Relaxed structures: CoS

Films of CoS with (10-10) faces were cut to different thicknesses. Each has the bulk's composition, and bare surfaces. The in-plane lattice was held at the bulk's, and all atoms relaxed.

CoS (P63/mmc), relaxed in r2SCAN:
{"group": "P6_3/mmc", "cell": {"a": 3.299, "c": 5.231}, "sites": [["Co", "2a", 0, 0, 0], ["S", "2c", "1/3", "2/3", 0.25]]}

CoS (P63/mmc), relaxed in r2SCAN+rVV10:
{"group": "P6_3/mmc", "cell": {"a": 3.289, "c": 5.211}, "sites": [["Co", "2a", 0, 0, 0], ["S", "2c", "1/3", "2/3", 0.25]]}

The (10-10) surface of CoS (P63/mmc), 5.7 Å film, relaxed in r2SCAN:
8
Lattice="3.2987 0 0 0 5.2306 0 0 0 17.7673" pbc="T T F"
S 0 1.308 6.587
Co 1.649 0.088 7.671
Co 1.649 2.527 7.671
S 0 3.923 8.254
S 1.649 1.308 9.514
Co 0 2.704 10.096
Co 0 5.142 10.096
S 1.649 3.923 11.181

The (10-10) surface of CoS (P63/mmc), 5.7 Å film, relaxed in PBEsol:
8
Lattice="3.3024 0 0 0 5.0345 0 0 0 17.7673" pbc="T T F"
S 0 1.259 6.581
Co 1.651 0.065 7.68
Co 1.651 2.452 7.68
S 0 3.776 8.244
S 1.651 1.259 9.523
Co 0 2.582 10.087
Co 0 4.969 10.087
S 1.651 3.776 11.187

The (10-10) surface of CoS (P63/mmc), 5.7 Å film, relaxed in r2SCAN+rVV10:
8
Lattice="3.2892 0 0 0 5.2122 0 0 0 17.7673" pbc="T T F"
S 0 1.303 6.584
Co 1.645 0.086 7.673
Co 1.645 2.52 7.673
S 0 3.909 8.255
S 1.645 1.303 9.513
Co 0 2.692 10.095
Co 0 5.126 10.095
S 1.645 3.909 11.184

The (10-10) surface of CoS (P63/mmc), 8.6 Å film, relaxed in r2SCAN:
12
Lattice="3.2987 0 0 0 5.2306 0 0 0 20.6277" pbc="T T F"
S 0 1.308 6.578
Co 1.649 0.064 7.62
Co 1.649 2.552 7.62
S 0 3.923 8.345
S 1.649 1.308 9.419
Co 0 0 10.314
Co 0 2.615 10.314
S 1.649 3.923 11.209
S 0 1.308 12.283
Co 1.649 2.679 13.007
Co 1.649 5.167 13.007
S 0 3.923 14.05

The (10-10) surface of CoS (P63/mmc), 8.6 Å film, relaxed in PBEsol:
12
Lattice="3.3024 0 0 0 5.0345 0 0 0 20.6277" pbc="T T F"
S 0 1.259 6.582
Co 1.651 0.047 7.627
Co 1.651 2.47 7.627
S 0 3.776 8.34
S 1.651 1.259 9.426
Co 0 0 10.314
Co 0 2.517 10.314
S 1.651 3.776 11.201
S 0 1.259 12.288
Co 1.651 2.564 13.001
Co 1.651 4.987 13.001
S 0 3.776 14.046

The (10-10) surface of CoS (P63/mmc), 8.6 Å film, relaxed in r2SCAN+rVV10:
12
Lattice="3.2892 0 0 0 5.2122 0 0 0 20.6277" pbc="T T F"
S 0 1.303 6.578
Co 1.645 0.062 7.624
Co 1.645 2.544 7.624
S 0 3.909 8.349
S 1.645 1.303 9.421
Co 0 0 10.314
Co 0 2.606 10.314
S 1.645 3.909 11.207
S 0 1.303 12.278
Co 1.645 2.668 13.004
Co 1.645 5.151 13.004
S 0 3.909 14.05

The (10-10) surface of CoS (P63/mmc), 11.4 Å film, relaxed in r2SCAN:
16
Lattice="3.2987 0 0 0 5.2306 0 0 0 23.4882" pbc="T T F"
S 0 1.308 6.585
Co 1.649 0.063 7.626
Co 1.649 2.552 7.626
S 0 3.923 8.356
S 1.649 1.308 9.419
Co 0 0.01 10.31
Co 0 2.605 10.31
S 1.649 3.923 11.261
S 0 1.308 12.227
Co 1.649 2.626 13.178
Co 1.649 5.22 13.178
S 0 3.923 14.069
S 1.649 1.308 15.132
Co 0 2.678 15.862
Co 0 5.168 15.862
S 1.649 3.923 16.903

The (10-10) surface of CoS (P63/mmc), 11.4 Å film, relaxed in PBEsol:
16
Lattice="3.3024 0 0 0 5.0345 0 0 0 23.4882" pbc="T T F"
S 0 1.259 6.587
Co 1.651 0.044 7.627
Co 1.651 2.473 7.627
S 0 3.776 8.354
S 1.651 1.259 9.422
Co 0 0.007 10.294
Co 0 2.51 10.294
S 1.651 3.776 11.256
S 0 1.259 12.232
Co 1.651 2.524 13.194
Co 1.651 5.027 13.194
S 0 3.776 14.066
S 1.651 1.259 15.135
Co 0 2.561 15.861
Co 0 4.99 15.861
S 1.651 3.776 16.902

The (10-10) surface of CoS (P63/mmc), 11.4 Å film, relaxed in r2SCAN+rVV10:
16
Lattice="3.2892 0 0 0 5.2122 0 0 0 23.4882" pbc="T T F"
S 0 1.303 6.589
Co 1.645 0.061 7.632
Co 1.645 2.546 7.632
S 0 3.909 8.365
S 1.645 1.303 9.424
Co 0 0.01 10.314
Co 0 2.596 10.314
S 1.645 3.909 11.262
S 0 1.303 12.226
Co 1.645 2.616 13.174
Co 1.645 5.202 13.174
S 0 3.909 14.065
S 1.645 1.303 15.123
Co 0 2.667 15.856
Co 0 5.152 15.856
S 1.645 3.909 16.899

The (10-10) surface of CoS (P63/mmc), 14.3 Å film, relaxed in r2SCAN:
20
Lattice="3.2987 0 0 0 5.2306 0 0 0 26.3486" pbc="T T F"
S 0 1.308 6.586
Co 1.649 0.063 7.628
Co 1.649 2.553 7.628
S 0 3.923 8.361
S 1.649 1.308 9.419
Co 0 0.014 10.305
Co 0 2.601 10.305
S 1.649 3.923 11.267
S 0 1.308 12.231
Co 1.649 0 13.174
Co 1.649 2.615 13.174
S 0 3.923 14.118
S 1.649 1.308 15.081
Co 0 2.629 16.044
Co 0 5.217 16.044
S 1.649 3.923 16.929
S 0 1.308 17.988
Co 1.649 2.678 18.721
Co 1.649 5.168 18.721
S 0 3.923 19.762

The (10-10) surface of CoS (P63/mmc), 14.3 Å film, relaxed in PBEsol:
20
Lattice="3.3024 0 0 0 5.0345 0 0 0 26.3486" pbc="T T F"
S 0 1.259 6.588
Co 1.651 0.045 7.63
Co 1.651 2.472 7.63
S 0 3.776 8.356
S 1.651 1.259 9.424
Co 0 0.011 10.291
Co 0 2.506 10.291
S 1.651 3.776 11.267
S 0 1.259 12.229
Co 1.651 0 13.174
Co 1.651 2.517 13.174
S 0 3.776 14.12
S 1.651 1.259 15.081
Co 0 2.528 16.057
Co 0 5.024 16.057
S 1.651 3.776 16.925
S 0 1.259 17.992
Co 1.651 2.562 18.719
Co 1.651 4.99 18.719
S 0 3.776 19.76

The (10-10) surface of CoS (P63/mmc), 14.3 Å film, relaxed in r2SCAN+rVV10:
20
Lattice="3.2892 0 0 0 5.2122 0 0 0 26.3486" pbc="T T F"
S 0 1.303 6.594
Co 1.645 0.06 7.638
Co 1.645 2.546 7.638
S 0 3.909 8.374
S 1.645 1.303 9.428
Co 0 0.014 10.313
Co 0 2.593 10.313
S 1.645 3.909 11.273
S 0 1.303 12.233
Co 1.645 0 13.174
Co 1.645 2.606 13.174
S 0 3.909 14.116
S 1.645 1.303 15.076
Co 0 2.62 16.035
Co 0 5.199 16.035
S 1.645 3.909 16.92
S 0 1.303 17.975
Co 1.645 2.667 18.71
Co 1.645 5.152 18.71
S 0 3.909 19.754
